WSO6 (P4mm)

WSO6 was built from WMoO6 (P4mm; itself made from WO3 by substitution) by replacing Mo by S.

Method
PBE: plane-wave DFT (our DFT code), gave the structure
HSE06: hybrid DFT (our DFT code), at the PBE geometry
PET-OMat-S: machine-learned potential, relaxed for itself
revTPSS: meta-GGA DFT (VASP), relaxed for itself

Computing times, on virtual CPUs of a shared Intel Xeon (Granite Rapids) server
Method | k-points | One run
PBE (our DFT code) | 5×5×6 | 28 s on 1 CPU
revTPSS (VASP) | 5×5×6 | not given
HSE06 (our DFT code) | 3×3×3 | 23 s on 1 CPU
PET-OMat-S | n/a | under 1 s on 1 CPU
One run is the wall time to compute the 8-atom cell from scratch, at fixed geometry with those k-points, plus any analysis of its bands, orbitals and charges, which differs between methods.

A machine-learned potential finds that this structure, once disturbed, distorts and gains at least 222 meV per atom. Spin-orbit coupling is left out of the properties listed below, though the crystal holds W. The formation energy's elemental references include the S8 molecule.

Structure
The crystal is tetragonal (P4mm). Its primitive cell in POSCAR format:
WSO6
1.0
4.8644 0 0
0 4.8644 0
0 0 4.3603
O S W
6 1 1
Direct
0.5 0.5 0.5632
0 0 0.4712
0.2716 0.7284 0.9994
0.2716 0.2716 0.9994
0.7284 0.2716 0.9994
0.7284 0.7284 0.9994
0.5 0.5 0.8922
0 0 0.0758

W has 5 O at 1.72 to 1.90 Å; S has 5 O at 1.43 to 1.64 Å.

Stability
At 0 K, PBE finds it unstable, with imaginary vibration at the zone centre (down to 159i cm⁻¹).

Properties
Method | Band gap (eV) | Formation energy (eV/atom) | Volume per atom (Å³) | Highest TO phonon at Γ (cm⁻¹)
PBE | 1.44 | −1.254 | 12.90 | 1242
HSE06 | 2.76 | n/a | n/a | n/a
PET-OMat-S | n/a | n/a | 12.33 | 1246
revTPSS | 1.43 | −1.152 | 12.39 | n/a

In PBE the gap is direct; the valence edge is mainly O p; the conduction edge is mainly W d and O p.